Crystal record: Ag2CdSnSTe3 (Cc)

This crystal was modelled from Ag2CdSnSTe3 (Cm) by rearranging the Ag and Cd atoms into a pattern of space group Cc.

Method
Our DFT code relaxed the cell in HSE06, with our DFT code's soft PAW datasets, plane waves to 420 eV, Gaussian smearing of 0.02 eV. That geometry also served for the hybrid HISS+SOC (our DFT code). A copy was also relaxed with r2SCAN (our DFT code).

Computing times, on virtual CPUs of a shared AMD EPYC server
Method | k-points | One run
HSE06 (our DFT code) | 4×4×3 | 95 s on 8 CPUs
HSE06 (VASP) | 2×2×2 | not given
r2SCAN (our DFT code) | 4×4×3 | 2.4 min on 2 CPUs
MS-B86bl (VASP) | 4×4×3 | not given
HISS+SOC (our DFT code) | 2×2×2 | 2.2 min on 8 CPUs
G0W0@HSE06 (VASP) | 1×1×1 | not given
evGW0@r2SCAN (VASP) | 1×1×1 | not given
One run is the wall time to compute the 16-atom cell from scratch, at fixed geometry with those k-points, plus any analysis of its bands, orbitals and charges, which differs between methods. Semilocal runs correct the energies, forces and stresses of HSE06 (VASP) for a coarse k-mesh, and a single run's time leaves them out.

The formation energy's elemental references include the S8 molecule. HISS is a doubly range-separated hybrid on PBE, with exact exchange only at middle range.

Structure
The crystal is monoclinic, Cc (No. 9), with a = 12.434 Å, b = 9.059 Å, c = 8.971 Å, β = 91.0°. Its sites are S 4a (0.3710, 0.243, 0.508); Ag 4a (0.2474, 0.532, 0.005), 4a (0.4790, 0.242, 0.259); Cd 4a (0.2503, 0.015, 0.496); Sn 4a (0.4869, 0.235, 0.733); Te 4a (0.3601, 0.742, 0.484), 4a (0.1074, 0.003, 0.243), 4a (0.1194, 0.503, 0.252). Cd has 1 S at 2.56 and 3 Te at 2.83 to 2.87 Å; Ag has 1 S at 2.55 to 2.63 and 3 Te at 2.76 to 2.86 Å; Sn has 1 S at 2.46 and 3 Te at 2.72 to 2.81 Å.

Stability
At 0 K, PBEsol in our DFT code finds no imaginary vibration at the zone centre. In HSE06 another ordering, of space group P1, lies 7 meV/atom lower.

Properties
Band gap (eV): HSE06 gives 0.61, r2SCAN gives 0.18, HISS+SOC gives 0.82
Formation energy (eV/atom): HSE06 gives −0.340, r2SCAN gives −0.303
Volume per atom (Å³): HSE06 gives 31.57, r2SCAN gives 31.35

In HSE06 the gap is direct in this ordered cell; the valence edge is mainly Te p and Ag d. The self-consistent evGW0@r2SCAN in the program VASP gives a band gap of 0.33 eV.